Crystal record: AlYSc2O6 (R32)

This crystal was derived from LaYSc2O6 (R32; itself made from LaAlO3 by substitution) by replacing La by Al.

How was it computed?
Structure relaxed by r2SCAN in the program VASP. Also run on that structure: the hybrid HSE06 (VASP). Relaxed separately: PBE (VASP) and the machine-learned potential SevenNet-l3i5+D3(BJ).

Computing times, on virtual CPUs of a shared server
Method | k-points | One run
r2SCAN (VASP) | 6×6×6 | not given
r2SCAN (GPAW) | 6×6×6 | 5.2 min on 8 CPUs
PBE (VASP) | 6×6×6 | not given
SCAN (VASP) | 6×6×6 | not given
HSE06 (VASP) | 3×3×3 | not given
SevenNet-l3i5+D3(BJ) | n/a | under 1 s on 1 CPU
One run is the wall time to compute the 10-atom cell from scratch, at fixed geometry with those k-points, plus any analysis of its bands, orbitals and charges, which differs between methods.

A machine-learned potential finds that this structure, once disturbed, distorts and gains at least 104 meV per atom.

Where are the atoms?
data_AlYSc2O6
_symmetry_space_group_name_H-M 'R32'
_symmetry_Int_Tables_number 155
_cell_length_a 5.416
_cell_length_b 5.416
_cell_length_c 14.153
_cell_angle_alpha 90
_cell_angle_beta 90
_cell_angle_gamma 120
loop_
_atom_site_label
_atom_site_fract_x
_atom_site_fract_y
_atom_site_fract_z
O1 0 0.39 0
O2 0 0.6727 0.5
Sc1 0 0 0.2505
Y1 0 0 0
Al1 0 0 0.5

Y has 3 O at 2.11 Å; Sc has 6 O at 2.04 to 2.17 Å; Al has 3 O at 1.77 Å.

What is known of its stability?
At 0 K, SevenNet-l3i5+D3(BJ) finds it unstable against strain.

What does the calculation predict?
Property | r2SCAN | HSE06 | PBE | SevenNet-l3i5+D3(BJ)
Band gap (eV) | 4.14 | 5.03 | 3.43 | n/a
Formation energy (eV/atom) | −3.514 | n/a | −3.201 | −3.264
Volume per atom (Å³) | 11.99 | n/a | 12.22 | 11.94
Harmonic-mean electron mass (m_e) | 0.558 | n/a | 0.501 | n/a
Harmonic-mean hole mass (m_e) | 0.82 | n/a | 0.80 | n/a

In r2SCAN the gap is direct; the valence edge is mainly O p.